Relaxed structures: KNaRu2O6

Films of KNaRu2O6 with (001) faces were cut to different thicknesses. Each has the bulk's composition, and bare surfaces. Indices refer to the conventional cell of the ordered crystal (C2/c). The in-plane lattice was held at the bulk's, and all atoms relaxed.

KNaRu2O6 (C2/c), spin-polarized, not the ground state, relaxed in r2SCAN:
{"group": "C2/c", "cell": {"a": 8.183, "b": 13.258, "c": 6.989, "beta": 101.36}, "sites": [["K", "4e", 0, 0.0664, 0.75], ["Na", "4e", 0, 0.3442, 0.25], ["O", "8f", 0.0465, 0.3458, 0.5907], ["O", "8f", 0.2006, 0.0612, 0.1211], ["O", "8f", 0.2494, 0.2053, 0.8425], ["Ru", "8f", 0.1703, 0.3352, 0.8723]]}

The (001) surface of KNaRu2O6 (C2/c), 3.4 Å film, spin-polarized, not the ground state, relaxed in PBEsol:
10
Lattice="7.8321 0.0034 0 -3.5762 6.9679 0 0 0 15.156" pbc="T T F"
O -0.028 4.409 6.395
O 0.237 1.619 7.536
O 5.371 3.115 7.536
O 3.568 0.161 7.62
Na 3.28 2.364 7.578
Ru -0.699 3.086 7.551
O 2.552 5.412 7.62
Ru 0.819 5.574 7.605
K -2.772 6.059 7.578
O -0.051 4.372 8.761

The (001) surface of KNaRu2O6 (C2/c), 3.4 Å film, spin-polarized, not the ground state, relaxed in r2SCAN (doubtful):
10
Lattice="7.7915 0.0359 0 -3.5288 6.9467 0 0 0 15.156" pbc="T T F"
O -0.189 4.507 6.385
O 5.388 2.925 7.548
O 3.751 0.243 7.608
O 0.512 1.782 7.56
Na 3.106 2.478 7.578
Ru -0.669 3.081 7.559
O 2.54 5.103 7.596
Ru 0.844 5.559 7.597
K -2.715 6.031 7.578
O -0.204 4.481 8.771

The (001) surface of KNaRu2O6 (C2/c), 6.8 Å film, spin-polarized, not the ground state, relaxed in PBEsol:
20
Lattice="7.8321 0.0034 0 -3.5762 6.9679 0 0 0 18.5732" pbc="T T F"
O 0.273 1.498 6.652
O 0.452 4.552 6.687
O 5.626 3.198 6.993
Ru -0.455 2.989 7.129
Na 3.862 1.898 7.475
K -2.946 5.974 7.478
O -0.393 6.746 8.192
Ru 0.756 5.327 8.483
O 2.467 5.643 8.501
O 0.086 3.618 8.859
O 3.426 2.136 9.714
O 1.045 0.11 10.072
Ru 2.757 0.427 10.09
O 0.329 5.975 10.382
Na -0.35 3.856 11.098
K 2.882 6.747 11.095
Ru 3.968 2.764 11.444
O 5.718 2.559 11.58
O 3.06 1.201 11.886
O 3.24 4.255 11.921

The (001) surface of KNaRu2O6 (C2/c), 13.7 Å film, spin-polarized, not the ground state, relaxed in PBEsol:
40
Lattice="7.8321 0.0034 0 -3.5762 6.9679 0 0 0 25.4076" pbc="T T F"
O 0.109 1.594 6.465
O 0.399 4.654 6.599
Ru -0.516 3.091 7.046
O 5.578 3.389 6.968
K -2.864 6.129 7.348
Na 3.939 2.052 7.657
O -0.281 6.84 8.175
Ru 0.823 5.345 8.381
O 2.541 5.602 8.412
O 0.126 3.648 8.759
O 3.659 2.054 9.899
O 1.18 0.111 9.983
Ru 2.893 0.378 10.095
O 0.472 5.924 10.33
K 3.07 6.547 10.951
Na -0.166 3.759 11.096
O 5.93 2.183 11.643
Ru 4.092 2.464 11.822
O 3.476 4.085 11.896
O 2.992 0.993 12.019
O -0.223 3.543 13.388
O 7.125 0.453 13.511
Ru 6.509 2.075 13.586
O 4.671 2.355 13.765
Na 2.934 0.777 14.312
K 3.955 4.96 14.457
O -1.279 5.58 15.078
Ru -0.125 4.157 15.313
O 1.589 4.425 15.425
O -0.891 2.482 15.509
O 2.642 0.888 16.649
O 4.484 5.904 16.996
Ru -1.631 6.158 17.027
O -0.526 4.663 17.232
Na -1.17 2.483 17.75
K 2.057 5.374 18.06
O 5.023 1.15 18.439
Ru 3.285 1.445 18.362
O -1.207 6.849 18.809
O 2.66 2.941 18.943

The (001) surface of KNaRu2O6 (C2/c), 13.7 Å film, spin-polarized, not the ground state, relaxed in r2SCAN (doubtful):
40
Lattice="7.7915 0.0359 0 -3.5288 6.9467 0 0 0 25.4076" pbc="T T F"
O 0.49 4.539 6.599
O 0.503 1.472 6.661
O 5.693 3.105 6.955
Ru -0.343 2.922 7.062
K -2.661 5.876 7.297
Na 3.832 2.02 7.575
O -0.161 6.76 8.146
Ru 0.922 5.256 8.406
O 2.641 5.443 8.363
O 0.141 3.602 8.809
O 3.695 2.009 9.857
O -2.264 6.938 9.942
Ru 2.954 0.326 10.073
O 0.615 5.869 10.357
K 3.152 6.559 10.926
Na -0.097 3.744 11.123
O 5.929 2.201 11.639
Ru 4.086 2.458 11.803
O 3.41 4.05 11.865
O 3.028 0.954 12.005
O -0.255 3.589 13.403
O 7.155 0.529 13.543
Ru 6.479 2.12 13.605
O 4.636 2.378 13.769
Na 2.87 0.798 14.284
K 3.884 4.966 14.481
O -1.37 5.62 15.051
Ru -0.181 4.217 15.335
O 1.509 4.551 15.466
O -0.922 2.533 15.55
O 2.632 0.941 16.598
O 4.395 6.082 17.044
Ru -1.677 6.233 17.002
O -0.595 4.73 17.262
Na -1.059 2.522 17.832
K 1.905 5.614 18.11
Ru 3.116 1.621 18.345
O 4.872 1.473 18.453
O 2.271 3.071 18.746
O -1.246 6.95 18.808
